Relaxed structures: TaN2F4

A uniaxial stress strained TaN2F4 along [001]. Positive strain is tensile. Indices refer to the conventional cell of the ordered crystal (P-1). The atoms and the rest of the lattice relaxed, so that the only stress is the imposed one.

TaN2F4 (P-1), -3% uniaxial strain along [001], relaxed in rVV10:
{"group": "P-1", "cell": {"a": 3.447, "b": 4.646, "c": 7.217, "alpha": 87.59, "beta": 88.5, "gamma": 89.34}, "sites": [["F", "2i", 0.0038, 0.3335, 0.8397], ["F", "2i", 0.4905, 0.1471, 0.1316], ["N", "2i", 0.4751, 0.6174, 0.4925], ["Ta", "1a", 0, 0, 0]]}

TaN2F4 (P-1), +1.5% uniaxial strain along [001], relaxed in rVV10:
{"group": "P-1", "cell": {"a": 3.439, "b": 4.595, "c": 7.548, "alpha": 86.01, "beta": 89.1, "gamma": 89.69}, "sites": [["F", "2i", 0.0031, 0.3398, 0.8427], ["F", "2i", 0.4946, 0.1468, 0.1252], ["N", "2i", 0.4835, 0.6195, 0.4893], ["Ta", "1a", 0, 0, 0]]}

TaN2F4 (P-1), +3% uniaxial strain along [001], relaxed in rVV10:
{"group": "P-1", "cell": {"a": 3.438, "b": 4.582, "c": 7.656, "alpha": 83.99, "beta": 89.73, "gamma": 89.92}, "sites": [["F", "2i", 0.0012, 0.3494, 0.8438], ["F", "2i", 0.4984, 0.1406, 0.1237], ["N", "2i", 0.4927, 0.6204, 0.485], ["Ta", "1a", 0, 0, 0]]}

TaN2F4 (P-1), +3% uniaxial strain along [001], other dimensions held, relaxed in rVV10:
{"group": "P-1", "cell": {"a": 3.45, "b": 4.574, "c": 7.698, "alpha": 91.07, "beta": 94.37, "gamma": 91.26}, "sites": [["F", "2i", 0.0188, 0.6911, 0.1608], ["F", "2i", 0.475, 0.8273, 0.8816], ["N", "2i", 0.4337, 0.3896, 0.4889], ["Ta", "1a", 0, 0, 0]]}
